Relaxed structures: Tl3AsSe3

Shear strain was applied to Tl3AsSe3 between [1-100] and [11-20]. The strain is the decrease of the right angle between them, in hundredths of a radian. Only the atoms relaxed in the strained cells.

Tl3AsSe3 (R3m), +0.75% shear strain between [1-100] and [11-20], relaxed in PBEsol (VASP):
7
Lattice="2.8425 4.9022 2.3514 -5.6484 -0.0212 2.3514 2.8058 -4.881 2.3514" pbc="T T T"
Tl 1.074 -1.875 2.018
Tl -2.175 -0.015 2.028
Tl 1.1 1.891 2.036
Se -1.761 -3.031 3.619
Se 3.486 0.019 3.609
Se -1.725 3.006 3.596
As 0 0.005 4.884

Tl3AsSe3 (R3m), +1.5% shear strain between [1-100] and [11-20], relaxed in PBEsol (VASP):
7
Lattice="2.8609 4.9128 2.3514 -5.6484 -0.0424 2.3514 2.7875 -4.8705 2.3514" pbc="T T T"
Tl 1.054 -1.856 1.957
Tl -2.179 -0.034 2.038
Tl 1.129 1.919 2.094
Se -1.698 2.972 3.498
Se 3.487 0.035 3.618
Se -1.789 -3.062 3.701
As -0.004 0.027 4.886

Tl3AsSe3 (R3m), +2.25% shear strain between [1-100] and [11-20], relaxed in PBEsol (VASP):
7
Lattice="2.8792 4.9234 2.3514 -5.6484 -0.0635 2.3514 2.7692 -4.8599 2.3514" pbc="T T T"
Tl 1.041 -1.847 1.943
Tl -2.183 -0.048 2.049
Tl 1.142 1.925 2.097
Se -1.679 2.958 3.478
Se 3.492 0.053 3.633
Se -1.806 -3.072 3.704
As -0.007 0.031 4.886
